Trigonal BaIrPtS6 from first principles

This crystal was built from BaIrPtO6 (P312) by replacing O by S.

Method
r2SCAN: meta-GGA DFT (VASP), gave the structure
PBEsol: plane-wave DFT (GPAW), relaxed for itself
MACE-MPA-0: machine-learned potential, relaxed for itself

Computing times, on virtual CPUs of a shared AMD EPYC server
Method | k-points | One run
r2SCAN (VASP) | 6×6×5 | not given
PBEsol (GPAW) | 6×6×5 | 2.5 min on 6 CPUs
LAK (VASP) | 6×6×5 | not given
mTASK (VASP) | 6×6×5 | not given
MACE-MPA-0 | n/a | under 1 s on 1 CPU
One run is the wall time to compute the 9-atom cell from scratch, at fixed geometry with those k-points, plus any analysis of its bands, orbitals and charges, which differs between methods.

A machine-learned potential finds that this structure, once disturbed, distorts and gains at least 59 meV per atom. The formation energy's elemental references include the S8 molecule. The density of states is a broadened average over interpolated bands, and can be 20% or more from the value at the Fermi level itself.

Structure
data_BaIrPtS6
_symmetry_space_group_name_H-M 'P312'
_symmetry_Int_Tables_number 149
_cell_length_a 6.152
_cell_length_b 6.152
_cell_length_c 6.953
_cell_angle_alpha 90
_cell_angle_beta 90
_cell_angle_gamma 120
loop_
_atom_site_label
_atom_site_fract_x
_atom_site_fract_y
_atom_site_fract_z
S1 0.6172 0.0023 0.3052
Ba1 0 0 0
Ir1 0.6667 0.3333 0.5
Pt1 0.3333 0.6667 0.5

Stability
At 0 K, MACE-MPA-0 finds it unstable, with imaginary vibration at the zone centre (down to 29i cm⁻¹).

Properties
Property | r2SCAN | PBEsol | MACE-MPA-0
Formation energy (eV/atom) | −0.608 | −0.530 | −0.514
Volume per atom (Å³) | 25.32 | 24.73 | 25.75
Bulk modulus (GPa) | n/a | n/a | 46
Density of states at E_F (states/eV per atom) | 0.90 | 0.89 | n/a

It has no band gap in r2SCAN, and the states at the Fermi level are mainly S p and Ir d. The hybrid HSE06 in the program VASP has no result, as it failed a test of convergence.